Relaxed structures: Rb2CdSnCl6

In Rb2CdSnCl6, one Rb atom in 8 was replaced by Ca or Ba. All runs used one cell of 40 atoms, in which the atoms and the lattice relaxed.

Rb2CdSnCl6 (R-3), relaxed in r2SCAN:
{"group": "R-3", "cell": {"a": 7.639, "c": 18.062}, "sites": [["Cd", "3a", 0, 0, 0], ["Cl", "18f", 0.0138, 0.5718, 0.7489], ["Rb", "6c", 0, 0, 0.2455], ["Sn", "3b", 0, 0, 0.5]]}

Rb2CdSnCl6 (R-3), relaxed in PBEsol:
{"group": "R-3", "cell": {"a": 7.569, "c": 17.906}, "sites": [["Cd", "3a", 0, 0, 0], ["Cl", "18f", 0.0142, 0.5742, 0.7492], ["Rb", "6c", 0, 0, 0.2431], ["Sn", "3b", 0, 0, 0.5]]}

Rb2CdSnCl6 (R-3), relaxed in r2SCAN+D3(BJ):
{"group": "R-3", "cell": {"a": 7.61, "c": 17.855}, "sites": [["Cd", "3a", 0, 0, 0], ["Cl", "18f", 0.0138, 0.5746, 0.749], ["Rb", "6c", 0, 0, 0.2462], ["Sn", "3b", 0, 0, 0.5]]}

Ca substituting for Rb in Rb2CdSnCl6 (R-3), 1 in 8, relaxed in r2SCAN (doubtful: the result may have an error that comes from the set-up or the analysis):
{"group": "R3", "cell": {"a": 15.103, "c": 18.551}, "sites": [["Ca", "3a", 0, 0, 0.1846], ["Cd", "3a", 0, 0, 0.9876], ["Cd", "9b", 0.0146, 0.5122, 0.9995], ["Cl", "9b", 0.0009, 0.2846, 0.7291], ["Cl", "9b", 0.0255, 0.1811, 0.241], ["Cl", "9b", 0.0279, 0.1568, 0.909], ["Cl", "9b", 0.0622, 0.6921, 0.9377], ["Cl", "9b", 0.0727, 0.8962, 0.4295], ["Cl", "9b", 0.1088, 0.6688, 0.4263], ["Cl", "9b", 0.1508, 0.1189, 0.0821], ["Cl", "9b", 0.1872, 0.0856, 0.5856], ["Rb", "3a", 0, 0, 0.7594], ["Rb", "9b", 0.0229, 0.5162, 0.2565], ["Rb", "9b", 0.1746, 0.3499, 0.0897], ["Sn", "3a", 0, 0, 0.5064], ["Sn", "9b", 0.0016, 0.4977, 0.5012]]}

Ca substituting for Rb in Rb2CdSnCl6 (R-3), 1 in 8, relaxed in PBEsol (doubtful: the result may have an error that comes from the set-up or the analysis):
{"group": "R3", "cell": {"a": 14.936, "c": 18.419}, "sites": [["Ca", "3a", 0, 0, 0.1861], ["Cd", "3a", 0, 0, 0.988], ["Cd", "9b", 0.0127, 0.5106, 0.9999], ["Cl", "9b", 0.0035, 0.2873, 0.7291], ["Cl", "9b", 0.0228, 0.1826, 0.24], ["Cl", "9b", 0.0275, 0.1579, 0.911], ["Cl", "9b", 0.0634, 0.6899, 0.9367], ["Cl", "9b", 0.0746, 0.897, 0.4294], ["Cl", "9b", 0.1097, 0.669, 0.4238], ["Cl", "9b", 0.1508, 0.1191, 0.0841], ["Cl", "9b", 0.1863, 0.0831, 0.5844], ["Rb", "3a", 0, 0, 0.7654], ["Rb", "9b", 0.0235, 0.5185, 0.2572], ["Rb", "9b", 0.1749, 0.8233, 0.0887], ["Sn", "3a", 0, 0, 0.5067], ["Sn", "9b", 0.1626, 0.3343, 0.8337]]}

Ca substituting for Rb in Rb2CdSnCl6 (R-3), 1 in 8, relaxed in r2SCAN+D3(BJ) (doubtful: the result may have an error that comes from the set-up or the analysis):
{"group": "R3", "cell": {"a": 15.016, "c": 18.397}, "sites": [["Ca", "3a", 0, 0, 0.1836], ["Cd", "3a", 0, 0, 0.9862], ["Cd", "9b", 0.0144, 0.5122, 0.0002], ["Cl", "9b", 0.0027, 0.2875, 0.7284], ["Cl", "9b", 0.0257, 0.1813, 0.2404], ["Cl", "9b", 0.0258, 0.1564, 0.9075], ["Cl", "9b", 0.0627, 0.6926, 0.9387], ["Cl", "9b", 0.0739, 0.8976, 0.43], ["Cl", "9b", 0.1099, 0.6704, 0.4272], ["Cl", "9b", 0.1514, 0.1201, 0.0807], ["Cl", "9b", 0.1863, 0.0848, 0.5868], ["Rb", "3a", 0, 0, 0.7569], ["Rb", "9b", 0.0226, 0.517, 0.2567], ["Rb", "9b", 0.1748, 0.824, 0.091], ["Sn", "3a", 0, 0, 0.5076], ["Sn", "9b", 0.0009, 0.4964, 0.501]]}

Ca substituting for Rb in Rb2CdSnCl6 (R-3), 1 in 8, relaxed in HSE06 (doubtful: the result may have an error that comes from the set-up or the analysis):
{"group": "R3", "cell": {"a": 15.174, "c": 18.744}, "sites": [["Ca", "3a", 0, 0, 0.1849], ["Cd", "3a", 0, 0, 0.9885], ["Cd", "9b", 0.016, 0.5118, 0.998], ["Cl", "9b", 0.0009, 0.7761, 0.7593], ["Cl", "9b", 0.025, 0.1799, 0.2413], ["Cl", "9b", 0.0277, 0.1566, 0.9101], ["Cl", "9b", 0.0488, 0.3818, 0.3954], ["Cl", "9b", 0.0615, 0.6929, 0.9373], ["Cl", "9b", 0.0706, 0.8928, 0.4293], ["Cl", "9b", 0.1499, 0.1179, 0.0837], ["Cl", "9b", 0.1892, 0.0868, 0.5842], ["Rb", "3a", 0, 0, 0.7634], ["Rb", "9b", 0.0239, 0.5161, 0.2571], ["Rb", "9b", 0.1734, 0.3479, 0.0888], ["Sn", "3a", 0, 0, 0.5049], ["Sn", "9b", 0.0028, 0.4988, 0.5014]]}

Ba substituting for Rb in Rb2CdSnCl6 (R-3), 1 in 8, relaxed in r2SCAN:
{"group": "R3", "cell": {"a": 15.341, "c": 18.112}, "sites": [["Ba", "3a", 0, 0, 0.7546], ["Cd", "3a", 0, 0, 0.9931], ["Cd", "9b", 0.166, 0.831, 0.3356], ["Cl", "9b", 0.0081, 0.2855, 0.2566], ["Cl", "9b", 0.0085, 0.718, 0.74], ["Cl", "9b", 0.0122, 0.787, 0.2463], ["Cl", "9b", 0.0322, 0.883, 0.899], ["Cl", "9b", 0.0695, 0.1876, 0.4276], ["Cl", "9b", 0.1308, 0.4575, 0.4188], ["Cl", "9b", 0.1573, 0.1083, 0.5974], ["Cl", "9b", 0.1603, 0.0408, 0.0734], ["Rb", "3a", 0, 0, 0.2247], ["Rb", "9b", 0.0047, 0.4989, 0.2543], ["Rb", "9b", 0.1687, 0.3435, 0.0942], ["Sn", "3a", 0, 0, 0.5017], ["Sn", "9b", 0.1658, 0.8297, 0.8322]]}

Ba substituting for Rb in Rb2CdSnCl6 (R-3), 1 in 8, relaxed in PBEsol:
{"group": "R3", "cell": {"a": 15.189, "c": 17.959}, "sites": [["Ba", "3a", 0, 0, 0.7529], ["Cd", "3a", 0, 0, 0.9919], ["Cd", "9b", 0.1659, 0.832, 0.336], ["Cl", "9b", 0.0065, 0.7151, 0.7408], ["Cl", "9b", 0.0086, 0.2862, 0.2543], ["Cl", "9b", 0.0117, 0.7885, 0.247], ["Cl", "9b", 0.0321, 0.8837, 0.8969], ["Cl", "9b", 0.0656, 0.1866, 0.4285], ["Cl", "9b", 0.1298, 0.4585, 0.4173], ["Cl", "9b", 0.1565, 0.1098, 0.5995], ["Cl", "9b", 0.1607, 0.0421, 0.0728], ["Rb", "3a", 0, 0, 0.2226], ["Rb", "9b", 0.0041, 0.4992, 0.2542], ["Rb", "9b", 0.1671, 0.3404, 0.0977], ["Sn", "3a", 0, 0, 0.5022], ["Sn", "9b", 0.1662, 0.83, 0.8319]]}

Ba substituting for Rb in Rb2CdSnCl6 (R-3), 1 in 8, relaxed in r2SCAN+D3(BJ):
{"group": "R3", "cell": {"a": 15.284, "c": 17.89}, "sites": [["Ba", "3a", 0, 0, 0.7543], ["Cd", "3a", 0, 0, 0.9937], ["Cd", "9b", 0.1662, 0.8303, 0.3354], ["Cl", "9b", 0.0071, 0.2864, 0.2571], ["Cl", "9b", 0.0088, 0.7169, 0.7395], ["Cl", "9b", 0.013, 0.7891, 0.2459], ["Cl", "9b", 0.0312, 0.8818, 0.8997], ["Cl", "9b", 0.0687, 0.1873, 0.4272], ["Cl", "9b", 0.1312, 0.4573, 0.4198], ["Cl", "9b", 0.157, 0.1087, 0.5972], ["Cl", "9b", 0.1604, 0.0392, 0.0743], ["Rb", "3a", 0, 0, 0.2274], ["Rb", "9b", 0.0047, 0.4992, 0.254], ["Rb", "9b", 0.1691, 0.3441, 0.0921], ["Sn", "3a", 0, 0, 0.5003], ["Sn", "9b", 0.1667, 0.83, 0.8326]]}

Ba substituting for Rb in Rb2CdSnCl6 (R-3), 1 in 8, relaxed in HSE06:
{"group": "R3", "cell": {"a": 15.376, "c": 18.361}, "sites": [["Ba", "3a", 0, 0, 0.7561], ["Cd", "3a", 0, 0, 0.9925], ["Cd", "9b", 0.1659, 0.832, 0.3358], ["Cl", "9b", 0.0089, 0.2862, 0.2569], ["Cl", "9b", 0.0097, 0.7171, 0.7393], ["Cl", "9b", 0.013, 0.787, 0.2455], ["Cl", "9b", 0.0313, 0.8826, 0.8969], ["Cl", "9b", 0.071, 0.1898, 0.4293], ["Cl", "9b", 0.1319, 0.4601, 0.4176], ["Cl", "9b", 0.1567, 0.1089, 0.5985], ["Cl", "9b", 0.1606, 0.0411, 0.0723], ["Rb", "3a", 0, 0, 0.2207], ["Rb", "9b", 0.0046, 0.4984, 0.2554], ["Rb", "9b", 0.1672, 0.3431, 0.0967], ["Sn", "3a", 0, 0, 0.504], ["Sn", "9b", 0.1644, 0.8293, 0.8314]]}
